Computed properties of PbAg2S2 (P-3m1)

PbAg2S2 was built from BaAg2S2 (P-3m1) by replacing Ba by Pb.

PBEsol: plane-wave DFT (GPAW), gave the structure
HSE06: hybrid DFT (VASP), at the PBEsol geometry
PET-OMat-S: machine-learned potential, relaxed for itself
r2SCAN: meta-GGA DFT (VASP), at the PBEsol geometry

Computing times, on virtual CPUs of a shared server
Method | k-points | One run
PBEsol (GPAW) | 10×10×5 | 83 s on 2 CPUs
r2SCAN (VASP) | 10×10×5 | not given
HSE06 (VASP) | 6×6×3 | not given
PET-OMat-S | n/a | under 1 s on 1 CPU
One run is the wall time to compute the 5-atom cell from scratch, at fixed geometry with those k-points, plus any analysis of its bands, orbitals and charges, which differs between methods.

The HSE06 k-mesh misses a band edge, which was reached by a step of 0.33 eV along the PBEsol bands. Spin-orbit coupling is left out of the properties listed below, though the crystal holds Pb. The formation energy's elemental references include the S8 molecule. In r2SCAN, the valence edge lies off the points of symmetry and was only roughly located, which at times puts the hole mass 10% or more off.

The crystal is trigonal, P-3m1 (No. 164), with a = 4.202 Å, c = 6.963 Å. Its sites are S 2d (1/3, 2/3, 0.242); Ag 2d (2/3, 1/3, 0.378); Pb 1a (0, 0, 0). Pb has 6 S at 2.95 Å.

Property | Method and value
Band gap (eV) | PBEsol gives 0.14, HSE06 gives 1.01, r2SCAN gives 0.57
Formation energy (eV/atom) | PBEsol gives −0.221, PET-OMat-S gives −0.230
Volume per atom (Å³) | PBEsol gives 21.29, PET-OMat-S gives 22.69
Bulk modulus (GPa) | PBEsol gives 71, PET-OMat-S gives 54
Harmonic-mean electron mass (m_e) | r2SCAN gives 0.178
Harmonic-mean hole mass (m_e) | r2SCAN gives 0.96
Shear modulus (GPa) | PBEsol gives 22, PET-OMat-S gives 18
Debye temperature from elasticity (K) | PBEsol gives 205, PET-OMat-S gives 186

Local-orbital vdW-DF-C09 in the program SIESTA disagrees on the formation energy, giving −0.370 eV/atom.

At 0 K, PBEsol finds no imaginary vibration at the zone centre.